Relaxed structures: HfSiC2

A uniaxial stress strained HfSiC2 along [1-100]. Positive strain is tensile. Indices refer to the conventional cell of the ordered crystal (P3m1). The atoms and the rest of the lattice relaxed, so that the only stress is the imposed one.

HfSiC2 (P3m1), relaxed in PBEsol (GPAW):
{"group": "P3m1", "cell": {"a": 3.362, "c": 5.328}, "sites": [["C", "1b", "1/3", "2/3", 0.8504], ["C", "1c", "2/3", "1/3", 0.4077], ["Hf", "1c", "2/3", "1/3", 0.9895], ["Si", "1b", "1/3", "2/3", 0.5023]]}

HfSiC2 (P3m1), relaxed in rSCAN (VASP):
{"group": "P3m1", "cell": {"a": 3.361, "c": 5.33}, "sites": [["C", "1b", "1/3", "2/3", 0.8506], ["C", "1c", "2/3", "1/3", 0.4066], ["Hf", "1c", "2/3", "1/3", 0.9883], ["Si", "1b", "1/3", "2/3", 0.5045]]}

HfSiC2 (P3m1), relaxed in PBE (CP2K):
{"group": "P3m1", "cell": {"a": 3.373, "c": 5.358}, "sites": [["C", "1b", "1/3", "2/3", 0.8512], ["C", "1c", "2/3", "1/3", 0.4062], ["Hf", "1c", "2/3", "1/3", 0.9885], ["Si", "1b", "1/3", "2/3", 0.5041]]}

HfSiC2 (P3m1), +1% uniaxial strain along [1-100], relaxed in PBEsol (GPAW):
{"group": "Cm", "cell": {"a": 5.881, "b": 3.358, "c": 5.3, "beta": 90.08}, "sites": [["C", "2a", 0.1656, 0.5, 0.8517], ["C", "2a", 0.3336, 0, 0.4082], ["Hf", "2a", 0.3339, 0, 0.9879], ["Si", "2a", 0.1669, 0.5, 0.5021]]}

HfSiC2 (P3m1), +1% uniaxial strain along [1-100], relaxed in LDA (VASP):
{"group": "Cm", "cell": {"a": 5.833, "b": 3.331, "c": 5.261, "beta": 90.11}, "sites": [["C", "2a", 0.1658, 0.5, 0.8521], ["C", "2a", 0.3334, 0, 0.408], ["Hf", "2a", 0.3341, 0, 0.9881], ["Si", "2a", 0.1668, 0.5, 0.5018]]}

HfSiC2 (P3m1), +1% uniaxial strain along [1-100], relaxed in rSCAN (VASP):
{"group": "Cm", "cell": {"a": 5.88, "b": 3.356, "c": 5.308, "beta": 90.1}, "sites": [["C", "2a", 0.1658, 0.5, 0.8517], ["C", "2a", 0.3332, 0, 0.4068], ["Hf", "2a", 0.3341, 0, 0.987], ["Si", "2a", 0.1669, 0.5, 0.5044]]}

HfSiC2 (P3m1), +1% uniaxial strain along [1-100], relaxed in PBE (CP2K):
{"group": "Cm", "cell": {"a": 5.901, "b": 3.368, "c": 5.335, "beta": 90.07}, "sites": [["C", "2a", 0.1658, 0.5, 0.8523], ["C", "2a", 0.3333, 0, 0.4065], ["Hf", "2a", 0.334, 0, 0.9872], ["Si", "2a", 0.1669, 0.5, 0.504]]}

HfSiC2 (P3m1), +2% uniaxial strain along [1-100], relaxed in PBEsol (GPAW):
{"group": "Cm", "cell": {"a": 5.939, "b": 3.354, "c": 5.273, "beta": 90.19}, "sites": [["C", "2a", 0.1648, 0.5, 0.8531], ["C", "2a", 0.3334, 0, 0.4087], ["Hf", "2a", 0.3347, 0, 0.9863], ["Si", "2a", 0.1671, 0.5, 0.5019]]}

HfSiC2 (P3m1), +2% uniaxial strain along [1-100], relaxed in LDA (VASP):
{"group": "Cm", "cell": {"a": 5.891, "b": 3.328, "c": 5.233, "beta": 90.2}, "sites": [["C", "2a", 0.1649, 0.5, 0.8535], ["C", "2a", 0.3334, 0, 0.4086], ["Hf", "2a", 0.3347, 0, 0.9864], ["Si", "2a", 0.167, 0.5, 0.5016]]}

HfSiC2 (P3m1), +2% uniaxial strain along [1-100], relaxed in rSCAN (VASP):
{"group": "Cm", "cell": {"a": 5.938, "b": 3.352, "c": 5.283, "beta": 90.15}, "sites": [["C", "2a", 0.1649, 0.5, 0.853], ["C", "2a", 0.3331, 0, 0.4072], ["Hf", "2a", 0.3347, 0, 0.9855], ["Si", "2a", 0.1673, 0.5, 0.5044]]}

HfSiC2 (P3m1), +2% uniaxial strain along [1-100], relaxed in PBE (CP2K):
{"group": "Cm", "cell": {"a": 5.959, "b": 3.365, "c": 5.309, "beta": 90.19}, "sites": [["C", "2a", 0.1651, 0.5, 0.8536], ["C", "2a", 0.3329, 0, 0.4069], ["Hf", "2a", 0.3349, 0, 0.9855], ["Si", "2a", 0.1671, 0.5, 0.5039]]}

HfSiC2 (P3m1), +3% uniaxial strain along [1-100], relaxed in PBEsol (GPAW):
{"group": "Cm", "cell": {"a": 5.997, "b": 3.351, "c": 5.243, "beta": 90.25}, "sites": [["C", "2a", 0.1639, 0.5, 0.8546], ["C", "2a", 0.3334, 0, 0.4093], ["Hf", "2a", 0.3352, 0, 0.9845], ["Si", "2a", 0.1674, 0.5, 0.5017]]}

HfSiC2 (P3m1), +3% uniaxial strain along [1-100], relaxed in LDA (VASP):
{"group": "Cm", "cell": {"a": 5.949, "b": 3.325, "c": 5.202, "beta": 90.25}, "sites": [["C", "2a", 0.164, 0.5, 0.855], ["C", "2a", 0.3335, 0, 0.4091], ["Hf", "2a", 0.3352, 0, 0.9845], ["Si", "2a", 0.1673, 0.5, 0.5013]]}

HfSiC2 (P3m1), +3% uniaxial strain along [1-100], relaxed in rSCAN (VASP):
{"group": "Cm", "cell": {"a": 5.996, "b": 3.348, "c": 5.258, "beta": 90.2}, "sites": [["C", "2a", 0.1641, 0.5, 0.8543], ["C", "2a", 0.3329, 0, 0.4075], ["Hf", "2a", 0.3352, 0, 0.9839], ["Si", "2a", 0.1678, 0.5, 0.5043]]}

HfSiC2 (P3m1), +3% uniaxial strain along [1-100], relaxed in PBE (CP2K):
{"group": "Cm", "cell": {"a": 6.018, "b": 3.362, "c": 5.282, "beta": 90.2}, "sites": [["C", "2a", 0.1642, 0.5, 0.855], ["C", "2a", 0.3329, 0, 0.4073], ["Hf", "2a", 0.3352, 0, 0.9838], ["Si", "2a", 0.1677, 0.5, 0.5038]]}

HfSiC2 (P3m1), +3% uniaxial strain along [1-100], other dimensions held, relaxed in PBEsol (GPAW):
{"group": "Cm", "cell": {"a": 5.997, "b": 3.362, "c": 5.327, "beta": 90.0}, "sites": [["C", "2a", 0.1642, 0.5, 0.147], ["C", "2a", 0.3336, 0, 0.5926], ["Hf", "2a", 0.3347, 0, 0.0137], ["Si", "2a", 0.1675, 0.5, 0.4967]]}

HfSiC2 (P3m1), +3% uniaxial strain along [1-100], other dimensions held, relaxed in LDA (VASP):
{"group": "Cm", "cell": {"a": 5.949, "b": 3.335, "c": 5.289, "beta": 90.0}, "sites": [["C", "2a", 0.1643, 0.5, 0.1467], ["C", "2a", 0.3336, 0, 0.5928], ["Hf", "2a", 0.3347, 0, 0.0135], ["Si", "2a", 0.1674, 0.5, 0.4971]]}

HfSiC2 (P3m1), +3% uniaxial strain along [1-100], other dimensions held, relaxed in rSCAN (VASP):
{"group": "Cm", "cell": {"a": 5.996, "b": 3.361, "c": 5.33, "beta": 90.0}, "sites": [["C", "2a", 0.1644, 0.5, 0.1469], ["C", "2a", 0.3331, 0, 0.5939], ["Hf", "2a", 0.3347, 0, 0.0147], ["Si", "2a", 0.1678, 0.5, 0.4945]]}

HfSiC2 (P3m1), +3% uniaxial strain along [1-100], other dimensions held, relaxed in PBE (CP2K):
{"group": "Cm", "cell": {"a": 6.018, "b": 3.373, "c": 5.358, "beta": 90.0}, "sites": [["C", "2a", 0.1645, 0.5, 0.1463], ["C", "2a", 0.3331, 0, 0.5942], ["Hf", "2a", 0.3348, 0, 0.0146], ["Si", "2a", 0.1677, 0.5, 0.4949]]}
